Relaxed structures: Zr4Al

Films of Zr4Al with (001) faces were cut to different thicknesses. Each has the bulk's composition, and bare surfaces. The in-plane lattice was held at the bulk's, and all atoms relaxed.

The (001) surface of Zr4Al (I4/m), 4.2 Å film, relaxed in r2SCAN:
10
Lattice="7.0822 0 0 0 7.0822 0 0 0 15.125" pbc="T T F"
Zr 2.309 0.969 6.51
Zr 6.113 2.309 6.51
Zr 0.969 4.773 6.51
Zr 4.773 6.113 6.51
Al 3.541 3.541 7.16
Al 0 0 7.965
Zr 4.51 1.232 8.615
Zr 1.232 2.572 8.615
Zr 5.85 4.51 8.615
Zr 2.572 5.85 8.615

The (001) surface of Zr4Al (I4/m), 4.2 Å film, relaxed in PBEsol:
10
Lattice="7.0091 0 0 0 7.0091 0 0 0 15.125" pbc="T T F"
Zr 2.224 0.885 6.539
Zr 6.124 2.224 6.539
Zr 0.885 4.785 6.539
Zr 4.785 6.124 6.539
Al 3.505 3.505 6.93
Al 0 0 8.195
Zr 4.39 1.281 8.586
Zr 1.281 2.619 8.586
Zr 5.728 4.39 8.586
Zr 2.619 5.728 8.586

The (001) surface of Zr4Al (I4/m), 6.4 Å film, relaxed in r2SCAN:
15
Lattice="7.0822 0 0 0 7.0822 0 0 0 17.2499" pbc="T T F"
Zr 2.091 0.814 6.534
Zr 6.269 2.091 6.534
Zr 0.814 4.991 6.534
Zr 4.991 6.269 6.534
Al 3.541 3.541 6.713
Al 0 0 8.625
Zr 4.324 1.317 8.625
Zr 1.317 2.758 8.625
Zr 5.765 4.324 8.625
Zr 2.758 5.765 8.625
Al 3.541 3.541 10.537
Zr 2.091 0.814 10.716
Zr 6.269 2.091 10.716
Zr 0.814 4.991 10.716
Zr 4.991 6.269 10.716

The (001) surface of Zr4Al (I4/m), 6.4 Å film, relaxed in PBEsol:
15
Lattice="7.0091 0 0 0 7.0091 0 0 0 17.2499" pbc="T T F"
Zr 2.075 0.791 6.569
Zr 6.218 2.075 6.569
Zr 0.791 4.935 6.569
Zr 4.935 6.218 6.569
Al 3.505 3.505 6.698
Al 0 0 8.625
Zr 4.27 1.325 8.625
Zr 1.325 2.739 8.625
Zr 5.684 4.27 8.625
Zr 2.739 5.684 8.625
Al 3.505 3.505 10.552
Zr 2.075 0.791 10.68
Zr 6.218 2.075 10.68
Zr 0.791 4.935 10.68
Zr 4.935 6.218 10.68

The (001) surface of Zr4Al (I4/m), 8.5 Å film, relaxed in r2SCAN:
20
Lattice="7.0822 0 0 0 7.0822 0 0 0 19.3749" pbc="T T F"
Zr 2.131 0.833 6.498
Zr 6.249 2.131 6.498
Zr 0.833 4.951 6.498
Zr 4.951 6.249 6.498
Al 3.541 3.541 6.576
Al 0 0 8.512
Zr 4.325 1.39 8.575
Zr 1.39 2.758 8.575
Zr 5.692 4.325 8.575
Zr 2.758 5.692 8.575
Zr 2.151 0.784 10.8
Zr 6.299 2.151 10.8
Zr 0.784 4.931 10.8
Zr 4.931 6.299 10.8
Al 3.541 3.541 10.863
Al 0 0 12.799
Zr 4.374 1.41 12.877
Zr 1.41 2.708 12.877
Zr 5.672 4.374 12.877
Zr 2.708 5.672 12.877

The (001) surface of Zr4Al (I4/m), 8.5 Å film, relaxed in PBEsol:
20
Lattice="7.0091 0 0 0 7.0091 0 0 0 19.3749" pbc="T T F"
Zr 2.109 0.815 6.549
Zr 6.194 2.109 6.549
Zr 0.815 4.9 6.549
Zr 4.9 6.194 6.549
Al 3.505 3.505 6.606
Al 0 0 8.534
Zr 4.273 1.385 8.599
Zr 1.385 2.736 8.599
Zr 5.624 4.273 8.599
Zr 2.736 5.624 8.599
Zr 2.119 0.769 10.776
Zr 6.24 2.119 10.776
Al 3.505 3.505 10.841
Zr 0.769 4.89 10.776
Zr 4.89 6.24 10.776
Al 0 0 12.769
Zr 4.319 1.395 12.825
Zr 1.395 2.69 12.825
Zr 5.614 4.319 12.825
Zr 2.69 5.614 12.825
